Monoclinic CuCd2ZnO4 from first principles

CuCd2ZnO4 was derived from MgCd2ZnO4 (Pm; itself made from ZnO by substitution) by replacing Mg by Cu.

How was it computed?
We optimised the atoms and lattice with plane-wave PBE in Quantum ESPRESSO, keeping the symmetry. For comparison we relaxed it with the machine-learned potential SevenNet-0.

Computing times, on virtual CPUs of a shared server
Method | k-points | One run
PBE (Quantum ESPRESSO) | 7×11×6 | 3.9 min on 16 CPUs
SevenNet-0 | n/a | under 1 s on 1 CPU
One run is the wall time to compute the 8-atom cell from scratch, at fixed geometry with those k-points, plus any analysis of its bands, orbitals and charges, which differs between methods.

The density of states is a broadened average over interpolated bands, and can be 20% or more from the value at the Fermi level itself. PBE often misses the gap of magnetic compounds like this one. The spins were started parallel, and another order may lie lower.

Where are the atoms?
The crystal is monoclinic (Pm). Its primitive cell in fractional coordinates:
a, b, c = 5.406, 3.461, 6.1 Å; α, β, γ = 90°, 88.66°, 90°
O 0.0919 0.5 0.8575
O 0.5951 0 0.6414
O 0.1323 0 0.2971
O 0.6263 0.5 0.2042
Cu 0.5109 0 0.3262
Zn 0.0038 0.5 0.1733
Cd 0.5072 0.5 0.8532
Cd 0.0113 0 0.6472

What is known of its stability?
At 0 K, SevenNet-0 finds no imaginary vibration in a supercell of 32 atoms.

What does the calculation predict?
Formation energy (eV/atom): PBE gives −0.887, SevenNet-0 gives −0.947
Spin moment per atom (μB): PBE gives 0.13
Volume per atom (Å³): PBE gives 14.27, SevenNet-0 gives 14.29
Bulk modulus (GPa): SevenNet-0 gives 99
Density of states at E_F (states/eV per atom): PBE gives 0.42

It has no band gap in PBE, and the states at the Fermi level are mainly Cu d and O p.